SrHfSe3 (I4/mcm)

This crystal was built from SrHfO3 (I4/mcm) by replacing O by Se.

How was it computed?
The geometry is from HSE06 (VASP, 520 eV cutoff) under symmetry constraints. Values from r2SCAN (VASP) and the machine-learned potential MACE-MPA-0 follow a separate relaxation.

Computing times, on virtual CPUs of a shared Intel Xeon server
Method | k-points | One run
HSE06 (VASP) | 3×3×3 | not given
r2SCAN (VASP) | 5×5×5 | not given
MS0 (VASP) | 5×5×5 | not given
MS2 (GPAW) | 5×5×5 | 22 min on 8 CPUs
DD-RSH-CAM (VASP) | 3×3×3 | not given
MACE-MPA-0 | n/a | under 1 s on 1 CPU
One run is the wall time to compute the 10-atom cell from scratch, at fixed geometry with those k-points, plus any analysis of its bands, orbitals and charges, which differs between methods. One run of DD-RSH-CAM (VASP) leaves out the run for its permittivity. Semilocal runs correct the energies, forces and stresses of HSE06 (VASP) for a coarse k-mesh, and a single run's time leaves them out.

A machine-learned potential finds that this structure, once disturbed, distorts and gains at least 59 meV per atom. The HSE06 k-mesh is coarse, which can put its gap about 0.05 eV off.

Where are the atoms?
The crystal is tetragonal (I4/mcm). Its primitive cell in fractional coordinates:
a, b, c = 7.288, 7.288, 7.288 Å; α, β, γ = 121.74°, 121.74°, 87°
Se 0.25 0.25 0
Se 0.75 0.75 0
Se 0.6748 0.1748 0.8496
Se 0.3252 0.8252 0.1504
Se 0.1748 0.3252 0.5
Se 0.8252 0.6748 0.5
Sr 0.75 0.25 0.5
Sr 0.25 0.75 0.5
Hf 0 0 0
Hf 0.5 0.5 0

What does the calculation predict?
Property | Method and value
Band gap (eV) | HSE06 gives 1.45, r2SCAN gives 1.12
Formation energy (eV/atom) | HSE06 gives −1.725, r2SCAN gives −1.793, MACE-MPA-0 gives −1.531
Volume per atom (Å³) | HSE06 gives 26.61, r2SCAN gives 26.76, MACE-MPA-0 gives 27.22
Harmonic-mean electron mass (m_e) | r2SCAN gives 0.339
Harmonic-mean hole mass (m_e) | r2SCAN gives 0.26
Highest TO phonon at Γ (cm⁻¹) | MACE-MPA-0 gives 242

In HSE06 the gap is indirect; the valence edge is mainly Se p. LDA in the program GPAW disagrees on the band gap, giving 0.48 eV. PBEsol in the program VASP disagrees on the band gap, giving 0.61 eV.

What is known of its stability?
At 0 K, PBEsol in the program VASP finds it unstable, with imaginary vibration at the zone centre (down to 44i cm⁻¹).